Relaxed structures from a DFT study of C on Ba's site in BaTiO3 (P4mm)

They can include metastable forms and reference structures, such as a clean host or a free molecule. Learned potentials proposed many of the starting structures, and made any amorphous part.

A periodic cell (Ba11CO36Ti12), relaxed in r2SCAN:
60
Lattice="-3.972 -7.944 -4.1134 3.972 -7.944 4.1134 -7.944 3.972 4.1134" pbc="T T T"
O -4.051 -9.926 -1.975
O -1.967 -7.89 -1.977
Ti -5.865 -5.931 -1.981
O -4.002 -5.918 -2.005
Ti -1.99 -9.921 -1.891
O -2.011 -9.918 -0.056
O -5.989 -5.96 -0.101
Ba -3.973 -11.885 -0.016
Ba -0.017 -11.932 0.049
Ba -7.954 -7.937 0.021
Ba -3.986 -7.915 -0.01
Ba -0.015 -7.912 0.038
Ba -7.894 -3.956 0.022
Ba -3.978 -3.965 0.018
Ba 0.001 -3.967 0.003
O -2.002 -1.991 0.002
O -2.013 -5.924 0.097
O -6.014 -9.979 0.164
Ti -1.941 -5.88 1.945
Ti -9.943 -2.071 1.899
Ti -1.901 -1.875 1.917
O -2.027 -11.938 2.029
O -8.012 -9.84 2.047
Ti -5.981 -9.809 2.033
O 1.919 -7.918 2.006
O -8.032 -5.936 1.972
O -6.005 -3.97 2.035
O -4.035 -1.984 2.037
O 1.92 -11.839 2.081
O -4.087 -10.001 2.08
O -0.07 -9.904 2.06
O -2.064 -7.964 2.065
O -5.999 -7.936 2.065
O -4.061 -5.945 2.072
O -0.06 -5.948 2.071
O -2.029 -3.966 2.076
O -7.98 -1.947 2.058
O -5.979 0.022 2.077
O -2.081 -0.023 2.108
Ti 2.071 -9.951 2.156
Ti -1.946 -9.885 2.18
Ti 2.069 -6.057 2.25
Ti -5.942 -5.911 2.176
Ti -5.936 -2.02 2.18
C -6.895 -12.405 3.587
O -2.016 -9.918 4.041
O -6.032 -5.937 4.027
O -5.975 -1.98 4.02
O -6.262 2.35 3.96
Ba -3.995 -7.954 4.103
Ba 0.054 -7.947 4.099
O 1.931 -5.926 4.07
Ba -3.992 -3.94 4.146
O -5.941 -9.843 4.181
O -2.004 -5.905 4.157
Ti -1.934 -6.092 5.971
O -4.058 -6.03 6.042
O -6.023 0.106 6.097
O -0.101 -5.928 6.17
O -2.269 -4.058 6.542

A periodic cell (Ba11CO36Ti12, charge +2), relaxed in HSE06:
60
Lattice="-3.972 -7.944 -4.1134 3.972 -7.944 4.1134 -7.944 3.972 4.1134" pbc="T T T"
Ti -5.826 -6.1 -2.268
O -1.89 -11.921 -1.954
O -3.956 -9.995 -1.999
O -5.966 -7.926 -1.976
O -7.946 -5.977 -1.986
O -3.97 -5.886 -2.02
Ba -3.974 -7.965 -0.12
Ba -3.979 -4.003 -0.056
Ba -0.023 -11.941 0.004
Ba -7.9 -4.019 0.029
Ba -0.045 -4 -0.015
O -2.035 -13.884 0.086
O -9.868 -6.073 0.115
O -2.028 -5.971 0.094
O -5.985 -1.968 0.137
O -2.044 -1.964 0.066
O -2.022 -9.919 0.154
O -5.955 -5.987 0.171
O -6.026 -9.983 0.346
Ti -1.965 -1.993 1.806
Ti -1.995 -10.024 1.934
Ti -10.012 -6.047 1.89
Ti -2.096 -6.032 1.886
Ti -6.031 -5.934 1.947
Ti -9.922 -2.134 1.892
Ti -5.969 -2.021 1.918
Ti 1.81 -9.88 1.985
Ti 1.753 -6.072 2.022
O -2.02 -11.866 2.099
O -0.039 -9.973 2.083
Ti -5.776 -9.775 2.097
O -1.979 -7.876 2.125
O 1.67 -7.898 2.094
O -3.97 -5.975 2.108
O -7.894 -5.941 2.13
O -0.058 -5.851 2.113
O -9.907 -3.953 2.076
O -5.962 -3.952 2.077
O -2.029 -3.889 2.062
O -7.946 -1.996 2.124
O -4.012 -1.92 2.083
O -6.06 0.03 2.14
O -3.974 -9.903 2.156
O -6.039 -7.969 2.179
O -6.007 -11.926 2.413
Ba -4.006 -3.941 3.864
Ba -7.99 -3.987 4.04
Ba -0.041 -7.962 4.099
Ba -3.964 -7.884 4.138
Ba -0.04 -3.97 4.062
Ba -3.947 -0.061 4.108
O -5.883 -9.848 4.234
O -5.903 -5.887 4.293
O -5.914 -1.984 4.343
O -2.063 -5.88 4.423
O -5.816 -7.739 6.245
Ti -1.788 -6.107 6.185
O -3.892 -5.113 6.535
O -3.86 -2.806 6.548
C -3.339 -3.969 6.603

A periodic cell (Ba11CO36Ti12, charge +1, net moment 1 μB), relaxed in HSE06:
60
Lattice="-3.972 -7.944 -4.1134 3.972 -7.944 4.1134 -7.944 3.972 4.1134" pbc="T T T"
Ti -5.802 -6.054 -2.253
O -1.977 -11.897 -2.026
O -3.941 -9.938 -2.033
O -5.951 -7.919 -2.025
O -1.935 -7.938 -1.975
O -7.916 -5.96 -2.023
O -3.94 -5.921 -1.979
O -1.962 -3.992 -1.994
Ba -4.002 -7.977 -0.023
Ba -7.915 -3.973 -0.035
Ba -4.029 -4.036 0.041
Ba -0.003 -4.012 0.01
O -1.964 -13.829 0.103
O -1.999 -9.921 0.146
O -9.843 -5.952 0.113
O -2.058 -2.072 0.083
O -5.928 -9.9 0.183
O -5.952 -5.973 0.159
O -1.962 -5.966 0.172
O -5.946 -1.957 0.173
Ti -2.09 -9.993 1.942
Ti -6.025 -6.025 1.949
Ti -10.024 -5.845 1.867
Ti -9.953 -2.094 1.869
Ti -1.977 -1.989 1.874
Ti 1.762 -10.165 2.04
Ti -6.046 -10.028 1.995
Ti -2.037 -6.023 1.956
Ti -5.995 -2.026 1.963
O -5.874 -11.881 2.093
O -1.957 -11.879 2.125
O -7.902 -9.852 2.082
O -3.924 -9.898 2.149
O 0.008 -9.894 2.133
O -1.957 -7.905 2.15
O -7.899 -5.935 2.147
O -3.916 -5.927 2.129
O -5.934 -3.911 2.129
O -1.936 -3.927 2.122
O -7.936 -1.984 2.122
O -3.939 -1.942 2.115
O -5.928 -7.871 2.178
O 0.113 -6.018 2.164
O -6.019 0.092 2.174
Ba -7.961 -7.96 4.039
Ba -3.922 -3.926 3.959
Ba -3.951 -7.947 4.068
Ba -0.02 -7.939 4.135
Ba -7.958 -3.972 4.08
Ba -0.027 -3.941 4.079
Ba -3.93 -0.027 4.077
O -5.911 -9.907 4.236
O -2.027 -5.941 4.341
O -5.941 -2.038 4.324
O -5.888 -5.889 4.408
Ti -1.769 -5.955 6.138
Ti -5.959 -1.787 6.122
O -4.026 -5.583 6.575
O -5.568 -4.032 6.568
C -4.458 -4.469 6.934

A periodic cell (Ba11CO36Ti12), relaxed in HSE06:
60
Lattice="-3.972 -7.944 -4.1134 3.972 -7.944 4.1134 -7.944 3.972 4.1134" pbc="T T T"
Ti -5.803 -6.052 -2.232
O -1.982 -11.919 -2.014
O -3.943 -9.954 -1.998
O -5.964 -7.923 -1.989
O -1.94 -7.934 -1.974
O -7.94 -5.964 -2.009
O -3.938 -5.911 -1.969
Ba -3.993 -7.964 -0.017
Ba -7.919 -3.976 -0.042
Ba -4.01 -4.016 0.025
O -1.979 -13.834 0.128
O -1.983 -9.917 0.146
O -9.857 -5.962 0.125
O -5.921 -9.901 0.178
O -5.95 -5.963 0.16
O -1.959 -5.95 0.175
O -2.083 -2.099 0.162
O -5.932 -1.958 0.173
Ti 1.826 -10.1 1.948
Ti -2.066 -9.97 1.944
Ti -10.021 -5.845 1.875
Ti -9.938 -2.078 1.865
Ti -1.963 -1.983 1.915
Ti -6.049 -10.024 1.991
Ti -6.027 -6.022 1.963
Ti -2.029 -5.99 1.961
Ti -5.963 -2.015 1.968
O -5.846 -11.877 2.069
O -1.946 -11.875 2.13
O -3.904 -9.89 2.146
O 0.041 -9.868 2.119
O -7.893 -9.832 2.056
O -1.948 -7.907 2.144
O -7.914 -5.942 2.13
O -3.915 -5.931 2.129
O -5.943 -3.914 2.131
O -7.949 -1.982 2.116
O -3.97 -1.949 2.148
O -9.883 0.009 2.102
O -5.918 -7.876 2.155
O 0.106 -6.029 2.166
O -1.936 -3.961 2.158
O -6.028 0.073 2.175
Ba -7.961 -7.972 4.04
Ba -3.945 -3.949 4.016
Ba -3.936 -7.95 4.063
Ba 0.028 -7.94 4.119
Ba -7.967 -3.956 4.07
Ba -0.015 -3.953 4.09
Ba -7.948 0.009 4.103
Ba -3.949 -0.02 4.086
O -5.902 -9.895 4.231
O -2.028 -5.955 4.338
O -5.942 -5.935 4.285
O -5.957 -2.042 4.321
Ti -1.817 -5.945 6.138
Ti -5.956 -1.835 6.12
O -4.089 -5.612 6.481
O -5.602 -4.09 6.476
C -4.458 -4.464 7.086

A periodic cell (Ba11CO36Ti12, charge +2), relaxed in DD-RSH-CAM:
60
Lattice="-3.972 -7.944 -4.1134 3.972 -7.944 4.1134 -7.944 3.972 4.1134" pbc="T T T"
Ti -5.832 -6.102 -2.288
O -1.913 -11.911 -1.954
O -5.967 -7.93 -1.999
O -7.927 -5.987 -1.981
O -3.976 -5.893 -2.038
Ba -3.985 -7.968 -0.132
Ba -3.993 -4.008 -0.069
Ba -0.034 -11.927 0.001
Ba -7.892 -4.025 0.037
Ba -0.048 -4.01 -0.027
O -2.058 -1.965 0.047
O -2.044 -13.882 0.073
O -9.859 -6.083 0.115
O -2.04 -5.976 0.085
O -5.984 -1.971 0.147
O -2.036 -9.915 0.155
O -5.952 -5.993 0.199
O -6.016 -9.975 0.382
Ti -1.968 -1.988 1.779
Ti -2.005 -10.02 1.926
Ti -10.013 -6.053 1.883
Ti -2.099 -6.031 1.867
Ti -9.928 -2.146 1.889
Ti -5.974 -2.022 1.918
Ti 1.783 -9.873 1.989
Ti 1.727 -6.076 2.029
Ti -6.027 -5.936 1.964
O -2.031 -3.884 2.043
O -2.023 -11.865 2.088
O -0.053 -9.967 2.077
Ti -5.762 -9.77 2.124
O -1.987 -7.869 2.11
O 1.669 -7.897 2.102
O -3.964 -5.961 2.112
O -7.895 -5.946 2.132
O -0.076 -5.858 2.105
O -9.904 -3.954 2.073
O -5.96 -3.947 2.08
O -7.946 -1.998 2.124
O 0.009 -2.047 2.088
O -4.006 -1.926 2.075
O -6.044 0.025 2.148
O -3.961 -9.902 2.169
O -6.027 -7.963 2.197
O -5.979 -11.929 2.422
Ba -3.996 -3.933 3.864
Ba -7.986 -3.992 4.033
Ba -0.061 -7.964 4.091
Ba -0.06 -3.963 4.05
Ba -3.94 -0.072 4.111
O -5.88 -9.844 4.239
Ba -3.962 -7.871 4.153
O -5.908 -5.872 4.305
O -5.913 -1.99 4.367
O -2.052 -5.885 4.457
O -5.835 -7.728 6.241
Ti -1.77 -6.113 6.207
O -3.855 -5.101 6.536
C -3.301 -3.971 6.607
O -3.82 -2.82 6.552

A periodic cell (Ba11CO36Ti12, charge +1, net moment 1 μB), relaxed in DD-RSH-CAM:
60
Lattice="-3.972 -7.944 -4.1134 3.972 -7.944 4.1134 -7.944 3.972 4.1134" pbc="T T T"
Ti -5.802 -6.052 -2.265
O -1.974 -11.89 -2.028
O -3.941 -9.937 -2.043
O -5.951 -7.92 -2.036
O -1.937 -7.938 -1.984
O -7.91 -5.959 -2.024
O -3.942 -5.929 -1.989
O -1.975 -4 -1.99
Ba -4.005 -7.98 -0.025
Ba -7.91 -3.97 -0.036
Ba -4.032 -4.041 0.041
Ba -0.002 -4.02 0.006
O -1.963 -13.827 0.1
O -9.842 -5.952 0.11
O -2.06 -2.075 0.08
O -5.928 -9.9 0.206
O -2.001 -9.916 0.159
O -5.947 -5.973 0.17
O -1.964 -5.972 0.184
O -5.947 -1.958 0.184
Ti -2.088 -9.991 1.942
Ti -6.026 -6.024 1.947
Ti -10.024 -5.843 1.856
Ti -9.958 -2.094 1.863
Ti -1.975 -1.986 1.862
Ti 1.75 -10.177 2.049
Ti -6.044 -10.029 2.004
Ti -2.037 -6.021 1.955
Ti -5.995 -2.023 1.962
O -5.872 -11.882 2.098
O -1.957 -11.879 2.119
O -7.902 -9.85 2.088
O 0.001 -9.905 2.14
O -7.896 -5.93 2.141
O -3.914 -5.927 2.134
O -5.931 -3.909 2.131
O -1.938 -3.923 2.116
O -7.932 -1.986 2.121
O -3.933 -1.945 2.109
O -3.92 -9.9 2.152
O -5.93 -7.865 2.178
O -1.958 -7.901 2.152
O 0.118 -6.01 2.161
O -6.009 0.094 2.172
Ba -7.959 -7.953 4.034
Ba -3.917 -3.923 3.958
Ba -3.952 -7.944 4.067
Ba -0.025 -7.934 4.13
Ba -7.957 -3.97 4.077
Ba -0.031 -3.936 4.074
Ba -3.922 -0.029 4.074
O -5.907 -9.903 4.239
O -5.937 -2.031 4.337
O -5.901 -5.899 4.429
O -2.022 -5.939 4.356
Ti -1.759 -5.949 6.142
Ti -5.953 -1.777 6.125
O -4.039 -5.587 6.568
O -5.572 -4.045 6.561
C -4.471 -4.481 6.923

A periodic cell (Ba11CO36Ti12), relaxed in DD-RSH-CAM:
60
Lattice="-3.972 -7.944 -4.1134 3.972 -7.944 4.1134 -7.944 3.972 4.1134" pbc="T T T"
Ti -5.802 -6.056 -2.242
O -1.978 -11.92 -2.016
O -3.94 -9.952 -2
O -5.962 -7.918 -1.99
O -1.938 -7.933 -1.983
O -7.939 -5.96 -2.005
O -3.94 -5.916 -1.98
O -1.953 -3.965 -2.021
Ba -3.994 -7.965 -0.009
Ba -7.906 -3.973 -0.043
Ba -4.008 -4.017 0.026
O -1.979 -13.832 0.126
O -9.853 -5.965 0.121
O -5.921 -9.901 0.195
O -1.986 -9.911 0.155
O -5.942 -5.96 0.176
O -1.961 -5.95 0.188
O -2.086 -2.103 0.167
O -5.928 -1.955 0.185
Ti 1.817 -10.107 1.939
Ti -2.06 -9.97 1.942
Ti -10.026 -5.843 1.865
Ti -9.938 -2.074 1.855
Ti -1.967 -1.987 1.907
Ti -6.055 -10.034 1.998
Ti -6.03 -6.023 1.969
Ti -2.034 -5.994 1.964
Ti -5.963 -2.016 1.968
O -5.839 -11.878 2.07
O -1.943 -11.869 2.126
O -3.895 -9.892 2.149
O 0.039 -9.878 2.117
O -7.894 -9.827 2.055
O -7.909 -5.935 2.126
O -3.91 -5.929 2.137
O -5.941 -3.905 2.135
O -7.949 -1.983 2.113
O -5.925 -7.869 2.158
O -1.948 -7.903 2.151
O 0.112 -6.018 2.167
O -1.937 -3.957 2.16
O -3.967 -1.948 2.151
O -6.02 0.081 2.174
Ba -7.97 -7.969 4.036
Ba -3.945 -3.95 4.019
Ba -3.931 -7.95 4.061
Ba 0.033 -7.94 4.115
Ba -7.968 -3.949 4.074
Ba -0.014 -3.948 4.092
Ba -7.953 0.006 4.099
Ba -3.941 -0.019 4.084
O -5.897 -9.891 4.227
O -5.955 -5.947 4.285
O -5.953 -2.035 4.329
O -2.021 -5.952 4.352
Ti -1.807 -5.943 6.141
Ti -5.957 -1.828 6.119
O -4.111 -5.623 6.47
O -5.609 -4.113 6.465
C -4.473 -4.481 7.067
